Relaxed structures: PS

Hydrostatic pressure was applied to PS. The atoms and the lattice relaxed at each pressure.

PS (C2/c), relaxed in HSE06+D3 (VASP):
{"group": "C2/c", "cell": {"a": 10.023, "b": 9.034, "c": 9.015, "beta": 103.37}, "sites": [["P", "8f", 0.0051, 0.1979, 0.9275], ["P", "8f", 0.1475, 0.3811, 0.8643], ["S", "4e", 0, 0.0467, 0.75], ["S", "4e", 0, 0.4673, 0.25], ["S", "8f", 0.1883, 0.29, 0.6658]]}

PS (C2/c), relaxed in rVV10 (our DFT code):
{"group": "C2/c", "cell": {"a": 9.789, "b": 8.837, "c": 8.872, "beta": 102.92}, "sites": [["P", "8f", 0.0061, 0.201, 0.9358], ["P", "8f", 0.1558, 0.3948, 0.8669], ["S", "4e", 0, 0.044, 0.75], ["S", "4e", 0, 0.4478, 0.25], ["S", "8f", 0.1957, 0.2987, 0.6598]]}

PS (C2/c), relaxed in r2SCAN+D3(BJ) (our DFT code):
{"group": "C2/c", "cell": {"a": 9.688, "b": 9.051, "c": 8.641, "beta": 103.08}, "sites": [["P", "8f", 0.0017, 0.201, 0.9364], ["P", "8f", 0.1526, 0.3865, 0.8725], ["S", "4e", 0, 0.0496, 0.75], ["S", "4e", 0, 0.4615, 0.25], ["S", "8f", 0.1983, 0.2943, 0.6658]]}

PS (C2/c), relaxed in LDA (VASP):
{"group": "C2/c", "cell": {"a": 9.363, "b": 8.648, "c": 8.374, "beta": 103.58}, "sites": [["P", "8f", 0.0076, 0.1988, 0.9439], ["P", "8f", 0.1603, 0.3918, 0.8748], ["S", "4e", 0, 0.0402, 0.75], ["S", "4e", 0, 0.449, 0.25], ["S", "8f", 0.2013, 0.2965, 0.6587]]}

PS (C2/c), relaxed in vdW-DF-C09 (SIESTA):
{"group": "C2/c", "cell": {"a": 9.487, "b": 8.606, "c": 8.523, "beta": 104.09}, "sites": [["P", "8f", 0.0109, 0.2022, 0.9457], ["P", "8f", 0.1634, 0.4006, 0.8753], ["S", "4e", 0, 0.0398, 0.75], ["S", "4e", 0, 0.4367, 0.25], ["S", "8f", 0.2007, 0.3026, 0.657]]}

PS (C2/c), at 1 GPa, relaxed in HSE06+D3 (VASP):
{"group": "C2/c", "cell": {"a": 9.669, "b": 8.778, "c": 8.693, "beta": 103.71}, "sites": [["P", "8f", 0.0057, 0.1973, 0.934], ["P", "8f", 0.1529, 0.3851, 0.8696], ["S", "4e", 0, 0.0418, 0.75], ["S", "4e", 0, 0.4589, 0.25], ["S", "8f", 0.195, 0.292, 0.664]]}

PS (C2/c), at 1 GPa, relaxed in rVV10 (our DFT code):
{"group": "C2/c", "cell": {"a": 9.615, "b": 8.682, "c": 8.717, "beta": 103.16}, "sites": [["P", "8f", 0.0068, 0.2006, 0.939], ["P", "8f", 0.1586, 0.3971, 0.8698], ["S", "4e", 0, 0.0408, 0.75], ["S", "4e", 0, 0.4427, 0.25], ["S", "8f", 0.1988, 0.2998, 0.6591]]}

PS (C2/c), at 1 GPa, relaxed in r2SCAN+D3(BJ) (our DFT code):
{"group": "C2/c", "cell": {"a": 9.486, "b": 8.859, "c": 8.474, "beta": 103.31}, "sites": [["P", "8f", 0.0027, 0.2004, 0.9399], ["P", "8f", 0.156, 0.3893, 0.8753], ["S", "4e", 0, 0.0459, 0.75], ["S", "4e", 0, 0.4554, 0.25], ["S", "8f", 0.2018, 0.2956, 0.6645]]}

PS (C2/c), at 1 GPa, relaxed in LDA (VASP):
{"group": "C2/c", "cell": {"a": 9.212, "b": 8.49, "c": 8.267, "beta": 103.75}, "sites": [["P", "8f", 0.0089, 0.1989, 0.9466], ["P", "8f", 0.1632, 0.3951, 0.8767], ["S", "4e", 0, 0.0373, 0.75], ["S", "4e", 0, 0.4427, 0.25], ["S", "8f", 0.2038, 0.2985, 0.6574]]}

PS (C2/c), at 2 GPa, relaxed in HSE06+D3 (VASP):
{"group": "C2/c", "cell": {"a": 9.452, "b": 8.649, "c": 8.492, "beta": 103.82}, "sites": [["P", "8f", 0.006, 0.1975, 0.9382], ["P", "8f", 0.1563, 0.3875, 0.873], ["S", "4e", 0, 0.0398, 0.75], ["S", "4e", 0, 0.4541, 0.25], ["S", "8f", 0.1992, 0.2935, 0.6628]]}

PS (C2/c), at 2 GPa, relaxed in rVV10 (our DFT code):
{"group": "C2/c", "cell": {"a": 9.49, "b": 8.569, "c": 8.604, "beta": 103.37}, "sites": [["P", "8f", 0.0077, 0.2004, 0.9414], ["P", "8f", 0.1607, 0.3989, 0.8718], ["S", "4e", 0, 0.0385, 0.75], ["S", "4e", 0, 0.4389, 0.25], ["S", "8f", 0.2008, 0.3008, 0.6584]]}

PS (C2/c), at 2 GPa, relaxed in r2SCAN+D3(BJ) (our DFT code):
{"group": "C2/c", "cell": {"a": 9.351, "b": 8.723, "c": 8.36, "beta": 103.51}, "sites": [["P", "8f", 0.0037, 0.2001, 0.9425], ["P", "8f", 0.1585, 0.3914, 0.8772], ["S", "4e", 0, 0.0432, 0.75], ["S", "4e", 0, 0.4509, 0.25], ["S", "8f", 0.204, 0.2966, 0.6635]]}

PS (C2/c), at 2 GPa, relaxed in LDA (VASP):
{"group": "C2/c", "cell": {"a": 9.105, "b": 8.365, "c": 8.193, "beta": 103.9}, "sites": [["P", "8f", 0.0104, 0.199, 0.9486], ["P", "8f", 0.1655, 0.3977, 0.8779], ["S", "4e", 0, 0.035, 0.75], ["S", "4e", 0, 0.4377, 0.25], ["S", "8f", 0.2052, 0.3001, 0.6562]]}

PS (C2/c), at 3 GPa, relaxed in HSE06+D3 (VASP):
{"group": "C2/c", "cell": {"a": 9.302, "b": 8.55, "c": 8.352, "beta": 103.91}, "sites": [["P", "8f", 0.0065, 0.1978, 0.9412], ["P", "8f", 0.1587, 0.3894, 0.8753], ["S", "4e", 0, 0.0384, 0.75], ["S", "4e", 0, 0.4504, 0.25], ["S", "8f", 0.2021, 0.2948, 0.6619]]}

PS (C2/c), at 3 GPa, relaxed in rVV10 (our DFT code):
{"group": "C2/c", "cell": {"a": 9.391, "b": 8.479, "c": 8.514, "beta": 103.53}, "sites": [["P", "8f", 0.0085, 0.2003, 0.9434], ["P", "8f", 0.1624, 0.4002, 0.8735], ["S", "4e", 0, 0.0367, 0.75], ["S", "4e", 0, 0.4359, 0.25], ["S", "8f", 0.2023, 0.3016, 0.6578]]}

PS (C2/c), at 3 GPa, relaxed in LDA (VASP):
{"group": "C2/c", "cell": {"a": 9.017, "b": 8.262, "c": 8.137, "beta": 104.02}, "sites": [["P", "8f", 0.0118, 0.1992, 0.9503], ["P", "8f", 0.1675, 0.4, 0.8787], ["S", "4e", 0, 0.0332, 0.75], ["S", "4e", 0, 0.4335, 0.25], ["S", "8f", 0.2062, 0.3016, 0.6549]]}

PS (C2/c), at 4 GPa, relaxed in HSE06+D3 (VASP):
{"group": "C2/c", "cell": {"a": 9.189, "b": 8.459, "c": 8.254, "beta": 103.99}, "sites": [["P", "8f", 0.007, 0.1979, 0.9434], ["P", "8f", 0.1607, 0.3912, 0.877], ["S", "4e", 0, 0.0369, 0.75], ["S", "4e", 0, 0.447, 0.25], ["S", "8f", 0.204, 0.2958, 0.661]]}

PS (C2/c), at 4 GPa, relaxed in rVV10 (our DFT code):
{"group": "C2/c", "cell": {"a": 9.307, "b": 8.4, "c": 8.441, "beta": 103.68}, "sites": [["P", "8f", 0.0094, 0.2002, 0.945], ["P", "8f", 0.164, 0.4015, 0.8748], ["S", "4e", 0, 0.0352, 0.75], ["S", "4e", 0, 0.4333, 0.25], ["S", "8f", 0.2035, 0.3023, 0.6572]]}

PS (C2/c), at 4 GPa, relaxed in r2SCAN+D3(BJ) (our DFT code):
{"group": "C2/c", "cell": {"a": 9.157, "b": 8.523, "c": 8.204, "beta": 103.82}, "sites": [["P", "8f", 0.006, 0.1998, 0.9462], ["P", "8f", 0.1623, 0.3946, 0.8796], ["S", "4e", 0, 0.0393, 0.75], ["S", "4e", 0, 0.4442, 0.25], ["S", "8f", 0.2066, 0.2982, 0.6615]]}

PS (C2/c), at 4 GPa, relaxed in LDA (VASP):
{"group": "C2/c", "cell": {"a": 8.943, "b": 8.175, "c": 8.09, "beta": 104.11}, "sites": [["P", "8f", 0.0131, 0.1993, 0.9517], ["P", "8f", 0.1692, 0.4021, 0.8794], ["S", "4e", 0, 0.0316, 0.75], ["S", "4e", 0, 0.4299, 0.25], ["S", "8f", 0.2069, 0.303, 0.6538]]}

PS (C2/c), at 4 GPa, relaxed in vdW-DF-C09 (SIESTA):
{"group": "C2/c", "cell": {"a": 9.09, "b": 8.123, "c": 8.259, "beta": 104.51}, "sites": [["P", "8f", 0.0172, 0.2013, 0.9531], ["P", "8f", 0.172, 0.4094, 0.8793], ["S", "4e", 0, 0.0296, 0.75], ["S", "4e", 0, 0.419, 0.25], ["S", "8f", 0.2048, 0.308, 0.6513]]}
